Computed properties of AlMo8 (I4/mmm)

This crystal was derived from TiMo8 (I4/mmm) by replacing Ti by Al.

The DFT code relaxed the cell in r2SCAN, with the DFT code's soft PAW datasets, plane waves to 500 eV, Gaussian smearing of 0.1 eV. A copy was also relaxed with the hybrid HSE06, PBEsol and the machine-learned potential PET-OMat-S.

Computing times, on virtual CPUs of a shared AMD EPYC server
Method | k-points | One run
r2SCAN | 10×10×10 | 99 s on 1 CPU
PBEsol | 10×10×10 | 57 s on 1 CPU
r2SCAN (second run) | 10×10×10 | 44 s on 1 CPU
HSE06 | 10×10×10 | 45 s on 16 CPUs
PET-OMat-S | n/a | under 1 s on 1 CPU
PBEsol+DMFT (w2dynamics) | 12×12×12 | not given
One run is the wall time to compute the 9-atom cell from scratch, at fixed geometry with those k-points, plus any analysis of its bands, orbitals and charges, which differs between methods. DMFT's k-points and times are for primitive cells, which can have fewer atoms, and one run covers its bands and all the iterations of its loop.

HSE06 tends to make a metal's bands too wide and its moments too large, so a GGA is often nearer to measurement. The density of states is a broadened average over interpolated bands, and can be 20% or more from the value at the Fermi level itself.

Tetragonal, I4/mmm (No. 139), with a = 9.424 Å, c = 3.143 Å
Al 2a (0, 0, 0)
Mo 8h (0.331, 0.331, 0), 8i (0, 0.329, 0)

Formation energy (eV/atom): r2SCAN gives −0.054, HSE06 gives −0.045, PBEsol gives −0.051, PET-OMat-S gives −0.058
Volume per atom (Å³): r2SCAN gives 15.51, HSE06 gives 15.29, PBEsol gives 15.21, PET-OMat-S gives 15.65
Bulk modulus (GPa): r2SCAN gives 247, PBEsol gives 253, PET-OMat-S gives 228
Density of states at E_F (states/eV per atom): r2SCAN gives 0.53, HSE06 gives 0.44, PBEsol gives 0.55
Shear modulus (GPa): r2SCAN gives 113, PBEsol gives 112, PET-OMat-S gives 98
Debye temperature from elasticity (K): r2SCAN gives 461, PBEsol gives 459, PET-OMat-S gives 431
Highest phonon at Γ (cm⁻¹): PBEsol gives 320, PET-OMat-S gives 309

It has no band gap in r2SCAN, and the states at the Fermi level are mainly Mo d. It has none in HSE06 either. Dynamical mean-field theory (PBEsol+DMFT in w2dynamics; U = 3.2 eV and J = 0.53 eV on Mo d) describes the paramagnet at 600 K. Such results depend on U and J. The paramagnet is a Fermi liquid. It has a mass enhancement of 1.1 and no large unscreened d moment.

At 0 K, PBEsol finds no imaginary vibration at the zone centre.